Relaxed structures: SbFeO3

Biaxial strain was applied to SbFeO3 in the (0001) plane. Positive strain is tensile. The atoms and the rest of the lattice relaxed, so that the only stress is the imposed one.

SbFeO3 (R3c), -0.5% biaxial strain in the (0001) plane, spin-polarized, relaxed in PBEsol (Quantum ESPRESSO):
{"group": "R3c", "cell": {"a": 5.532, "c": 13.857}, "sites": [["Fe", "6a", 0, 0, 0.2227], ["O", "18b", 0.1189, 0.3562, 0.2811], ["Sb", "6a", 0, 0, 0.0108]]}

SbFeO3 (R3c), +0.5% biaxial strain in the (0001) plane, spin-polarized, relaxed in PBEsol (Quantum ESPRESSO):
{"group": "R3c", "cell": {"a": 5.587, "c": 13.814}, "sites": [["Fe", "6a", 0, 0, 0.2234], ["O", "18b", 0.1245, 0.3566, 0.2806], ["Sb", "6a", 0, 0, 0.0117]]}

SbFeO3 (R3c), +1% biaxial strain in the (0001) plane, spin-polarized, relaxed in PBEsol (Quantum ESPRESSO):
{"group": "R3c", "cell": {"a": 5.615, "c": 13.801}, "sites": [["Fe", "6a", 0, 0, 0.2763], ["O", "18b", 0.0233, 0.461, 0.053], ["Sb", "6a", 0, 0, 0.4878]]}

SbFeO3 (R3c), +1% biaxial strain in the (0001) plane, other dimensions held, spin-polarized, relaxed in PBEsol (Quantum ESPRESSO):
{"group": "R3c", "cell": {"a": 5.615, "c": 13.833}, "sites": [["Fe", "6a", 0, 0, 0.2764], ["O", "18b", 0.0232, 0.4617, 0.053], ["Sb", "6a", 0, 0, 0.4875]]}
